Relaxed structures: Sn2SiGe3

Films of Sn2SiGe3 with (100) faces were cut to different thicknesses. Hydrogen caps every broken bond. Indices refer to the conventional cell of the ordered crystal (I-4m2). On the cubic axes of the simpler crystal in which Si and Sn aren't told apart, (100) is of the type {110}. The in-plane lattice was held at the bulk's, and all atoms relaxed.

Sn2SiGe3 (I-4m2), relaxed in PBEsol:
{"group": "I-4m2", "cell": {"a": 4.178, "c": 17.825}, "sites": [["Ge", "2d", 0, 0.5, 0.75], ["Ge", "4f", 0, 0.5, 0.073], ["Si", "2a", 0, 0, 0], ["Sn", "4e", 0, 0, 0.3381]]}

The (100) surface of Sn2SiGe3 (I-4m2), 4.2 Å film, hydrogen-capped, relaxed in r2SCAN:
24
Lattice="4.1844 0 0 0 17.8697 0 0 0 17.8872" pbc="T T F"
H 2.092 15.905 6.354
H 2.092 3.903 6.569
H 0 12.537 6.565
H 0 0.523 6.71
H 0 6.684 6.784
H 2.092 9.762 6.805
Ge 0 13.417 7.825
Sn 2.092 14.951 7.787
Ge 0 1.381 7.985
Sn 2.092 2.915 7.978
Ge 0 7.605 8.017
Si 2.092 8.882 8.011
Ge 2.092 10.315 9.902
Sn 0 11.85 9.91
Ge 2.092 16.54 9.871
Si 0 17.817 9.876
Ge 2.092 4.482 10.063
Sn 0 6.016 10.1
H 0 0.827 11.082
H 2.092 15.619 11.103
H 2.092 9.458 11.177
H 2.092 3.602 11.322
H 0 12.838 11.318
H 0 6.971 11.533

The (100) surface of Sn2SiGe3 (I-4m2), 4.2 Å film, hydrogen-capped, relaxed in PBEsol:
24
Lattice="4.178 0 0 0 17.8253 0 0 0 17.8872" pbc="T T F"
H 2.089 15.879 6.355
H 2.089 3.902 6.568
H 0 12.498 6.556
H 0 0.512 6.7
H 0 6.652 6.775
H 2.089 9.749 6.797
Ge 0 13.385 7.826
Sn 2.089 14.917 7.791
Ge 0 1.376 7.985
Sn 2.089 2.908 7.981
Ge 0 7.584 8.015
Si 2.089 8.858 8.011
Ge 2.089 10.289 9.902
Sn 0 11.821 9.906
Ge 2.089 16.497 9.872
Si 0 17.77 9.876
Ge 2.089 4.472 10.061
Sn 0 6.004 10.096
H 0 0.837 11.09
H 2.089 15.564 11.112
H 2.089 9.425 11.187
H 2.089 3.585 11.332
H 0 12.815 11.319
H 0 6.966 11.532

The (100) surface of Sn2SiGe3 (I-4m2), 6.3 Å film, hydrogen-capped, relaxed in r2SCAN:
30
Lattice="4.1844 0 0 0 17.8697 0 0 0 19.9764" pbc="T T F"
H 2.092 15.907 6.444
H 2.092 3.761 6.451
H 0 6.815 6.626
H 0 12.541 6.614
H 0 0.403 6.811
H 2.092 9.91 6.855
Sn 2.092 2.869 7.925
Ge 0 7.666 7.909
Ge 0 13.401 7.89
Sn 2.092 14.942 7.872
Ge 0 1.329 8.039
Si 2.092 8.946 7.997
Ge 2.092 4.486 9.988
Sn 0 6.05 9.988
Ge 2.092 10.257 9.988
Sn 0 11.83 9.988
Ge 2.092 16.513 9.988
Si 0 17.827 9.988
Ge 0 1.329 11.937
Si 2.092 8.946 11.98
Sn 2.092 2.869 12.051
Ge 0 7.666 12.067
Ge 0 13.401 12.087
Sn 2.092 14.942 12.104
H 2.092 9.91 13.122
H 0 0.403 13.166
H 0 6.815 13.35
H 0 12.541 13.362
H 2.092 3.761 13.525
H 2.092 15.907 13.533

The (100) surface of Sn2SiGe3 (I-4m2), 6.3 Å film, hydrogen-capped, relaxed in PBEsol:
30
Lattice="4.178 0 0 0 17.8253 0 0 0 19.9764" pbc="T T F"
H 2.089 15.881 6.446
H 2.089 3.756 6.45
H 0 6.784 6.62
H 0 12.5 6.608
H 0 0.388 6.804
H 2.089 9.899 6.848
Sn 2.089 2.861 7.93
Ge 0 7.647 7.911
Ge 0 13.369 7.893
Sn 2.089 14.907 7.878
Ge 0 1.324 8.041
Si 2.089 8.923 7.998
Ge 2.089 4.476 9.988
Sn 0 6.04 9.988
Ge 2.089 10.233 9.988
Sn 0 11.804 9.988
Ge 2.089 16.472 9.988
Si 0 17.781 9.988
Ge 0 1.324 11.936
Sn 2.089 2.861 12.046
Si 2.089 8.923 11.978
Ge 0 7.647 12.065
Ge 0 13.369 12.083
Sn 2.089 14.907 12.099
H 2.089 9.899 13.128
H 0 0.388 13.173
H 0 6.784 13.356
H 0 12.5 13.368
H 2.089 3.756 13.526
H 2.089 15.881 13.53

The (100) surface of Sn2SiGe3 (I-4m2), 8.4 Å film, hydrogen-capped, relaxed in r2SCAN:
36
Lattice="4.1844 0 0 0 17.8697 0 0 0 22.0656" pbc="T T F"
H 2.092 3.624 6.34
H 2.092 15.868 6.451
H 0 6.998 6.56
H 0 12.498 6.671
H 0 0.29 6.845
H 2.092 10.056 6.96
Sn 2.092 2.795 7.85
Ge 0 7.77 7.892
Ge 0 13.381 7.932
Sn 2.092 14.922 7.893
Ge 0 1.264 8.038
Si 2.092 9.041 8.057
Ge 2.092 4.477 9.862
Sn 0 6.045 9.884
Ge 2.092 16.493 10.011
Si 0 17.811 10.025
Ge 2.092 10.281 10.101
Sn 0 11.864 10.074
Ge 0 1.346 11.965
Sn 2.092 2.929 11.992
Si 2.092 8.876 12.04
Ge 0 7.558 12.055
Ge 0 13.412 12.204
Sn 2.092 14.98 12.182
Si 0 0.106 14.008
Ge 2.092 10.199 14.027
Ge 2.092 4.446 14.134
Sn 0 5.987 14.173
Sn 0 11.729 14.215
Ge 2.092 16.705 14.173
H 0 1.121 15.106
H 2.092 9.225 15.22
H 2.092 3.563 15.394
H 2.092 15.933 15.506
H 0 6.933 15.615
H 0 12.559 15.725

The (100) surface of Sn2SiGe3 (I-4m2), 8.4 Å film, hydrogen-capped, relaxed in PBEsol:
36
Lattice="4.178 0 0 0 17.8253 0 0 0 22.0656" pbc="T T F"
H 2.089 3.611 6.339
H 2.089 15.849 6.461
H 0 6.972 6.55
H 0 12.46 6.668
H 0 0.265 6.845
H 2.089 10.049 6.953
Sn 2.089 2.781 7.857
Ge 0 7.753 7.893
Ge 0 13.352 7.938
Sn 2.089 14.891 7.904
Ge 0 1.253 8.044
Si 2.089 9.021 8.058
Ge 2.089 4.465 9.86
Sn 0 6.032 9.88
Ge 2.089 16.452 10.02
Si 0 17.764 10.033
Ge 2.089 10.259 10.101
Sn 0 11.838 10.077
Ge 0 1.346 11.965
Sn 2.089 2.926 11.989
Ge 0 7.539 12.045
Si 2.089 8.851 12.033
Ge 0 13.378 12.206
Sn 2.089 14.945 12.186
Si 0 0.108 14.007
Ge 2.089 10.165 14.022
Ge 2.089 4.439 14.127
Sn 0 5.978 14.161
Sn 0 11.693 14.208
Ge 2.089 16.665 14.173
H 0 1.136 15.112
H 2.089 9.178 15.22
H 2.089 3.547 15.397
H 2.089 15.885 15.515
H 0 6.937 15.604
H 0 12.524 15.726
